Cd4SSe2Te (Pmmm)

Cd4SSe2Te was derived from Pb4SSe2Te (Pmmm; itself made from Pb2SSe by substitution) by replacing Pb by Sn, then replacing Sn by Cd.

How was it computed?
r2SCAN: meta-GGA DFT (VASP), gave the structure
PBEsol: plane-wave DFT (VASP), relaxed for itself
MACE-MPA-0: machine-learned potential, relaxed for itself

Computing times, on virtual CPUs of a shared Intel Xeon server
Method | k-points | One run
r2SCAN (VASP) | 9×6×5 | 3.5 min on 2 CPUs
PBEsol (VASP) | 9×6×5 | 2.7 min on 1 CPU
LAK (VASP) | 9×6×5 | 3.7 min on 4 CPUs
HSEsol (VASP) | 5×4×3 | 6.2 min on 16 CPUs
MACE-MPA-0 | n/a | under 1 s on 1 CPU
One run is the wall time to compute the 8-atom cell from scratch, at fixed geometry with those k-points, plus any analysis of its bands, orbitals and charges, which differs between methods.

A machine-learned potential finds that this structure, once disturbed, distorts and gains at least 143 meV per atom. The formation energy's elemental references include the S8 molecule. The density of states is a broadened average over interpolated bands, and can be 20% or more from the value at the Fermi level itself.

What does the calculation predict?
Property | r2SCAN | PBEsol | MACE-MPA-0
Formation energy (eV/atom) | −0.575 | −0.412 | −0.437
Volume per atom (Å³) | 23.65 | 22.89 | 24.27
Bulk modulus (GPa) | n/a | n/a | 52
Density of states within 0.4 eV of E_F (states/eV per atom) | 0.16 | 0.24 | n/a
Shear modulus (GPa) | n/a | n/a | 23

It has no band gap in r2SCAN, and the states at the Fermi level are mainly Te p and Se p. Local-orbital LDA in the program CP2K disagrees on the bulk modulus, giving 74 GPa.

What is known of its stability?
At 0 K, local-orbital LDA in the program CP2K finds no imaginary vibration at the zone centre, though MACE-MPA-0 finds a vibration that is very soft or unstable.

Where are the atoms?
The crystal is orthorhombic (Pmmm). Its primitive cell in extended XYZ format, in Å:
8
Lattice="0 0 -4.0224 0 5.7703 0 8.1507 0 0" pbc="T T T"
S 4.075 2.885 0
Se 2.106 0 -2.011
Se 6.044 0 -2.011
Te 0 2.885 0
Cd 0 0 0
Cd 2.248 2.885 -2.011
Cd 4.075 0 0
Cd 5.902 2.885 -2.011